Relaxed structures: TiO2

In TiO2, one Ti atom in 12 (5-fold site) was replaced by V, Pd or Bi. All runs used one cell of 36 atoms, in which the atoms and the lattice relaxed.

V substituting for Ti (5-fold site) in TiO2 (C2/m), 1 in 12, spin-polarized, relaxed in HSE06:
36
Lattice="1.9045 -3.7229 -6.2349 -4.1693 1.8612 -6.2341 6.0734 5.5836 -0.0003" pbc="T T T"
Ti -1.438 -1.86 -11.254
O -0.978 -0.017 -11.155
Ti 1.036 -0.001 -11.111
O 1.254 -0.017 -9.376
O 1.256 3.723 -9.381
O 4.46 3.725 -9.274
V 4.726 3.725 -7.653
Ti -1.373 1.86 -7.589
O 0.579 -1.861 -7.515
Ti 1.073 0.006 -7.536
O 0.616 1.86 -7.529
Ti 1.117 3.727 -7.531
O -1.007 0.004 -7.18
O 5.071 1.857 -7.192
O -1.012 3.722 -7.187
O 2.852 -0.016 -7.033
O -3.227 1.867 -7.02
O 2.861 3.732 -7.029
O 0.952 -0.002 -5.423
O 7.025 1.86 -5.42
O 0.953 3.725 -5.43
O 4.807 -0.006 -5.263
O -1.251 1.862 -5.292
O 4.81 3.727 -5.262
Ti 2.737 3.722 -4.951
Ti -0.874 -0.003 -4.887
Ti 2.729 -0.002 -4.925
O 3.192 1.858 -4.942
Ti 5.187 1.864 -4.876
O 3.191 5.604 -4.922
O -0.65 0.016 -3.143
O 2.551 -0.005 -3.088
O 2.559 3.723 -3.1
Ti 2.771 3.719 -1.368
O 4.781 3.724 -1.291
Ti 5.217 5.572 -1.32

V substituting for Ti (5-fold site) in TiO2 (C2/m), 1 in 12, spin-polarized, relaxed in PBEsol:
36
Lattice="1.9009 -3.7293 -6.2358 -4.1718 1.8644 -6.2381 6.0723 5.5933 0.0029" pbc="T T T"
Ti -1.441 -1.864 -11.26
O -0.988 -0.017 -11.164
Ti 1.027 -0.003 -11.133
O 1.241 -0.028 -9.38
O 1.234 3.73 -9.377
O 4.482 3.731 -9.275
Ti -1.372 1.86 -7.582
V 4.716 3.731 -7.634
O 0.571 -1.864 -7.481
Ti 1.066 0.003 -7.541
O 0.62 1.857 -7.518
Ti 1.108 3.733 -7.529
O -1.028 -0.007 -7.177
O 5.051 1.87 -7.18
O -1.015 3.729 -7.18
O 2.851 -0.021 -7.042
O -3.229 1.875 -7.031
O 2.879 3.739 -7.047
O 0.944 0.001 -5.419
O 7.015 1.862 -5.404
O 0.951 3.73 -5.431
O 4.811 -0.005 -5.281
O -1.247 1.864 -5.314
O 4.812 3.733 -5.274
O 3.181 1.86 -4.953
Ti -0.879 -0.001 -4.901
Ti 2.728 -0.002 -4.931
Ti 5.177 1.867 -4.886
Ti 2.74 3.73 -4.949
O 3.179 5.614 -4.93
O -0.664 0.026 -3.143
O 2.558 -0.006 -3.092
O 2.573 3.731 -3.102
Ti 2.777 3.728 -1.351
O 4.787 3.736 -1.272
Ti 5.211 5.586 -1.315

V substituting for Ti (5-fold site) in TiO2 (C2/m), 1 in 12, spin-polarized, relaxed in r2SCAN:
36
Lattice="1.9107 -3.7331 -6.2597 -4.1817 1.8663 -6.2585 6.0918 5.5987 -0.0006" pbc="T T T"
Ti -1.445 -1.865 -11.291
O -0.984 -0.016 -11.202
Ti 1.042 -0.002 -11.165
O 1.257 -0.021 -9.414
O 1.255 3.734 -9.417
O 4.481 3.734 -9.314
V 4.738 3.735 -7.675
Ti 1.079 0.006 -7.572
Ti -1.379 1.865 -7.611
O 0.623 1.863 -7.552
Ti 1.124 3.737 -7.565
O 0.581 -1.866 -7.531
O -1.018 0.001 -7.204
O 5.079 1.864 -7.214
O -1.018 3.733 -7.208
O 2.863 -0.018 -7.065
O 2.88 3.742 -7.065
O -3.235 1.875 -7.05
O 0.956 3.735 -5.451
O 0.952 -0.001 -5.442
O 7.042 1.865 -5.436
O 4.827 -0.006 -5.293
O -1.25 1.867 -5.321
O 4.829 3.737 -5.293
O 3.197 1.862 -4.968
Ti 2.745 3.733 -4.966
Ti -0.875 -0.002 -4.914
Ti 2.735 -0.002 -4.942
Ti 5.203 1.869 -4.903
O 3.196 5.618 -4.946
O -0.655 0.019 -3.155
O 2.559 -0.004 -3.101
O 2.572 3.733 -3.114
Ti 2.779 3.73 -1.365
O 4.801 3.736 -1.289
Ti 5.236 5.587 -1.328

Pd substituting for Ti (5-fold site) in TiO2 (C2/m), 1 in 12, relaxed in HSE06 (doubtful: the result may have an error that comes from the set-up or the analysis):
36
Lattice="1.9251 -3.7481 -6.2471 -4.1542 1.8734 -6.2277 6.0788 5.621 -0.0184" pbc="T T T"
O -0.944 0.024 -11.191
Ti 1.03 0.001 -11.123
Ti -1.402 -1.885 -11.026
O 1.283 0.021 -9.393
O 1.264 3.779 -9.405
O 4.58 3.733 -9.329
Ti 1.082 0.061 -7.566
Ti -1.421 1.903 -7.631
Ti 1.108 3.75 -7.572
O 0.652 -1.881 -7.53
O 0.619 1.889 -7.547
Pd 4.797 3.744 -7.404
O -0.976 0.057 -7.221
O 5.103 1.818 -7.211
O -1.011 3.746 -7.204
O 2.867 0.007 -7.071
O -3.202 1.873 -7.046
O 2.845 3.743 -7.048
O 0.965 0.035 -5.455
O 7.053 1.833 -5.441
O 0.949 3.747 -5.442
O 4.909 3.743 -5.406
O 4.834 -0.005 -5.287
O -1.251 1.879 -5.215
Ti 2.742 0.009 -4.972
O 3.237 1.889 -4.994
Ti 2.709 3.743 -4.987
O 3.246 5.577 -4.969
Ti -0.861 0.043 -4.865
Ti 5.239 1.823 -4.919
O -0.643 -0.053 -3.143
O 2.541 0.044 -3.131
O 2.558 3.718 -3.126
Ti 2.754 3.72 -1.406
O 4.774 3.738 -1.302
Ti 5.268 5.566 -1.3

Pd substituting for Ti (5-fold site) in TiO2 (C2/m), 1 in 12, relaxed in PBEsol (doubtful: the result may have an error that comes from the set-up or the analysis):
36
Lattice="1.9227 -3.7553 -6.2481 -4.1643 1.8773 -6.2335 6.0862 5.6315 -0.0138" pbc="T T T"
O -0.957 0.025 -11.208
Ti -1.41 -1.887 -11.051
Ti 1.02 0.002 -11.143
O 1.27 0.028 -9.398
O 1.237 3.786 -9.401
O 4.587 3.743 -9.335
Ti 1.078 0.057 -7.568
Ti -1.424 1.908 -7.621
Ti 1.097 3.755 -7.565
O 0.659 -1.882 -7.529
O 0.615 1.89 -7.536
Pd 4.792 3.752 -7.407
O -0.984 0.06 -7.208
O 5.107 1.819 -7.203
O -1.021 3.753 -7.195
O 2.869 0.005 -7.079
O 2.845 3.746 -7.059
O -3.209 1.882 -7.038
O 0.959 0.029 -5.449
O 7.052 1.84 -5.428
O 4.905 3.749 -5.397
O 0.945 3.757 -5.44
O 4.842 -0.004 -5.305
O -1.246 1.884 -5.234
Ti 2.743 0.009 -4.975
O 3.228 1.888 -5.002
Ti 2.716 3.752 -4.987
O 3.24 5.593 -4.982
Ti -0.871 0.045 -4.881
Ti 5.234 1.825 -4.924
O -0.654 -0.058 -3.141
O 2.549 0.039 -3.129
O 2.576 3.725 -3.129
Ti 2.761 3.725 -1.391
O 4.785 3.746 -1.283
Ti 5.268 5.578 -1.296

Pd substituting for Ti (5-fold site) in TiO2 (C2/m), 1 in 12, relaxed in r2SCAN (doubtful: the result may have an error that comes from the set-up or the analysis):
36
Lattice="1.931 -3.76 -6.2736 -4.1702 1.8793 -6.2551 6.1005 5.6386 -0.0174" pbc="T T T"
O -0.953 0.023 -11.246
Ti 1.034 0.001 -11.179
Ti -1.412 -1.89 -11.084
O 1.284 0.023 -9.434
O 4.592 3.745 -9.371
O 1.259 3.792 -9.443
Ti -1.428 1.911 -7.655
O 0.665 -1.887 -7.56
Ti 1.088 0.06 -7.603
O 0.624 1.895 -7.573
Ti 1.111 3.762 -7.605
Pd 4.81 3.756 -7.437
O -0.98 0.063 -7.242
O 5.122 1.818 -7.235
O -1.019 3.758 -7.228
O 2.879 0.004 -7.104
O -3.212 1.882 -7.068
O 2.854 3.754 -7.079
O 0.965 0.033 -5.474
O 7.074 1.839 -5.459
O 0.949 3.761 -5.463
O 4.925 3.754 -5.419
O 4.854 -0.005 -5.317
O -1.25 1.886 -5.248
Ti 2.747 0.009 -4.988
O 3.241 1.892 -5.021
Ti 2.719 3.755 -5.003
O 3.252 5.599 -4.998
Ti -0.865 0.045 -4.895
Ti 5.255 1.827 -4.944
O -0.647 -0.055 -3.156
O 2.55 0.043 -3.142
O 2.572 3.729 -3.141
Ti 2.762 3.729 -1.404
O 4.795 3.75 -1.3
Ti 5.286 5.584 -1.311

Bi substituting for Ti (5-fold site) in TiO2 (C2/m), 1 in 12, spin-polarized, relaxed in HSE06:
36
Lattice="1.9 -3.7602 -6.352 -4.229 1.8711 -6.367 6.1357 5.6385 0.0235" pbc="T T T"
Ti -1.485 -1.89 -11.481
O -1.011 0.014 -11.459
Ti 0.984 -0.003 -11.238
O 4.198 3.736 -9.77
O 1.151 0.017 -9.495
O 1.244 3.739 -9.549
Ti -1.393 1.908 -7.781
Bi 4.66 3.768 -7.785
O 0.753 -1.878 -7.668
O 0.614 1.893 -7.659
Ti 1.004 3.752 -7.712
Ti 1.128 0.029 -7.63
O -1.026 3.748 -7.359
O -0.942 0.116 -7.253
O 5.158 1.772 -7.298
O -3.229 1.823 -7.249
O 2.898 0.049 -7.147
O 2.698 3.73 -7.046
O 7.063 1.857 -5.622
O 0.973 0.014 -5.507
O 0.896 3.756 -5.424
O 4.849 -0.003 -5.318
O -1.306 1.887 -5.311
O 4.862 3.743 -5.324
O 3.247 5.597 -5.072
Ti 2.759 0.003 -5.012
O 3.241 1.887 -5.008
Ti 2.691 3.754 -4.975
Ti -0.904 0.005 -4.946
Ti 5.259 1.864 -4.931
O -0.718 -0.009 -3.208
O 2.634 -0.024 -3.148
O 2.57 3.765 -3.117
Ti 2.818 3.729 -1.387
O 4.833 3.74 -1.325
Ti 5.349 5.601 -1.307

Bi substituting for Ti (5-fold site) in TiO2 (C2/m), 1 in 12, spin-polarized, relaxed in PBEsol:
36
Lattice="1.8888 -3.7688 -6.3407 -4.251 1.8741 -6.3689 6.1465 5.65 0.0383" pbc="T T T"
Ti -1.516 -1.894 -11.483
O -1.049 0.009 -11.451
Ti 0.953 -0.004 -11.246
O 4.138 3.724 -9.756
O 1.113 0.015 -9.486
O 1.211 3.746 -9.536
Ti -1.403 1.915 -7.753
Bi 4.659 3.775 -7.769
Ti 0.988 3.759 -7.696
O 0.76 -1.882 -7.649
Ti 1.115 0.03 -7.621
O 0.609 1.895 -7.638
O -3.246 1.823 -7.254
O 5.156 1.771 -7.253
O -1.042 3.755 -7.317
O -0.952 0.12 -7.229
O 2.892 0.048 -7.134
O 2.686 3.736 -7.03
O 7.058 1.862 -5.593
O 0.958 0.013 -5.487
O 0.886 3.764 -5.408
O 4.846 -0.005 -5.322
O -1.318 1.891 -5.332
O 4.855 3.752 -5.322
O 3.237 5.612 -5.069
Ti -0.923 0.007 -4.963
Ti 2.751 0.004 -4.999
O 3.229 1.888 -5.002
Ti 2.691 3.763 -4.962
Ti 5.25 1.864 -4.931
O -0.747 -0.006 -3.206
O 2.652 -0.019 -3.134
O 2.588 3.771 -3.103
Ti 2.827 3.735 -1.356
O 4.849 3.749 -1.303
Ti 5.356 5.611 -1.295

Bi substituting for Ti (5-fold site) in TiO2 (C2/m), 1 in 12, spin-polarized, relaxed in r2SCAN:
36
Lattice="1.899 -3.7735 -6.3683 -4.2542 1.874 -6.3893 6.1596 5.6542 0.0341" pbc="T T T"
Ti -1.514 -1.9 -11.519
O -1.041 0.005 -11.49
Ti 0.97 -0.007 -11.285
O 4.166 3.719 -9.791
O 1.23 3.745 -9.575
O 1.13 0.013 -9.524
Ti -1.404 1.914 -7.786
Bi 4.672 3.776 -7.806
O 0.763 -1.885 -7.68
Ti 1.127 0.027 -7.656
O 0.615 1.896 -7.67
Ti 1.005 3.76 -7.732
O -1.037 3.757 -7.354
O -0.951 0.116 -7.264
O -3.248 1.823 -7.275
O 5.168 1.775 -7.3
O 2.903 0.047 -7.164
O 2.704 3.737 -7.062
O 7.079 1.86 -5.626
O 0.966 0.013 -5.512
O 0.893 3.766 -5.43
O 4.86 -0.007 -5.341
O -1.317 1.891 -5.345
O 4.877 3.752 -5.338
O 3.249 5.613 -5.088
Ti -0.915 0.003 -4.975
Ti 2.757 0.002 -5.013
O 3.242 1.889 -5.021
Ti 2.696 3.763 -4.979
Ti 5.271 1.866 -4.949
O -0.736 -0.005 -3.218
O 2.651 -0.022 -3.147
O 2.587 3.773 -3.117
Ti 2.828 3.74 -1.37
O 4.859 3.751 -1.314
Ti 5.373 5.615 -1.308
